Relaxed structures: SnSSe

In a sheet of SnSSe, every Sn atom was replaced by Ge or Zr. Each began in the structure of SnSSe, and the atoms and the in-plane lattice relaxed within its symmetry.

A sheet of GeSSe, held on the lattice of SnSSe, relaxed in PBE (GPAW):
6
Lattice="0 3.7825 0 -6.533 0 0 0 0 16.2435" pbc="T T F"
Se -1.086 1.891 6.647
S -4.372 0 6.823
Ge 0 0 8.122
Ge -3.266 1.891 8.122
S -2.161 0 9.42
Se -5.447 1.891 9.597
